Relaxed structures: Fe3In

Films of Fe3In were cut with (0001) or (10-10) faces. Each has the bulk's composition, and bare surfaces. The in-plane lattice was held at the bulk's, and all atoms relaxed.

The (0001) surface of Fe3In (P63/mmc), 8.4 Å film, spin-polarized, relaxed in r2SCAN (VASP):
16
Lattice="5.4956 0 0 -2.7478 4.7593 0 0 0 19.3372" pbc="T T F"
In 2.748 1.586 6.07
Fe 0 1.493 6.522
Fe -1.455 4.013 6.522
Fe 1.455 4.013 6.522
Fe 1.241 0.716 8.539
Fe 4.255 0.716 8.539
Fe 2.748 3.327 8.539
In 0 3.173 8.685
In 2.748 1.586 10.652
Fe 0 1.433 10.798
Fe -1.507 4.043 10.798
Fe 1.507 4.043 10.798
Fe 1.293 0.746 12.815
Fe 4.203 0.746 12.815
Fe 2.748 3.267 12.815
In 0 3.173 13.267

The (0001) surface of Fe3In (P63/mmc), 8.4 Å film, spin-polarized, relaxed in PBEsol (VASP):
16
Lattice="5.3861 0 0 -2.693 4.6645 0 0 0 19.3372" pbc="T T F"
In 2.693 1.555 6.206
Fe 0 1.464 6.59
Fe -1.425 3.932 6.59
Fe 1.425 3.932 6.59
Fe 1.217 0.702 8.563
Fe 4.169 0.702 8.563
Fe 2.693 3.26 8.563
In 0 3.11 8.706
In 2.693 1.555 10.631
Fe 0 1.405 10.774
Fe -1.476 3.962 10.774
Fe 1.476 3.962 10.774
Fe 1.268 0.732 12.747
Fe 4.118 0.732 12.747
Fe 2.693 3.2 12.747
In 0 3.11 13.131

The (10-10) surface of Fe3In (P63/mmc), 9.3 Å film, spin-polarized, relaxed in r2SCAN (VASP) (doubtful: two programs disagree under PBEsol):
16
Lattice="5.4956 0 0 0 4.3199 0 0 0 20.7742" pbc="T T F"
In 0 1.08 6.288
Fe 2.748 1.08 6.708
Fe 1.484 3.24 7.294
Fe 4.012 3.24 7.294
Fe 1.472 1.08 8.713
Fe 4.024 1.08 8.713
Fe 2.748 3.24 9.384
In 0 3.24 9.623
In 2.748 1.08 11.151
Fe 0 1.08 11.39
Fe 1.276 3.24 12.061
Fe 4.22 3.24 12.061
Fe 1.264 1.08 13.48
Fe 4.232 1.08 13.48
Fe 0 3.24 14.066
In 2.748 3.24 14.487

The (10-10) surface of Fe3In (P63/mmc), 9.3 Å film, spin-polarized, relaxed in PBEsol (VASP) (doubtful: two programs disagree under PBEsol):
16
Lattice="5.3861 0 0 0 4.2248 0 0 0 20.7742" pbc="T T F"
In 0 1.056 6.394
Fe 2.693 1.056 6.82
Fe 1.488 3.169 7.364
Fe 3.898 3.169 7.364
Fe 1.442 1.056 8.774
Fe 3.944 1.056 8.774
Fe 2.693 3.169 9.442
In 0 3.169 9.619
In 2.693 1.056 11.155
Fe 0 1.056 11.332
Fe 1.251 3.169 12.001
Fe 4.135 3.169 12.001
Fe 1.205 1.056 13.411
Fe 4.181 1.056 13.411
Fe 0 3.169 13.954
In 2.693 3.169 14.38
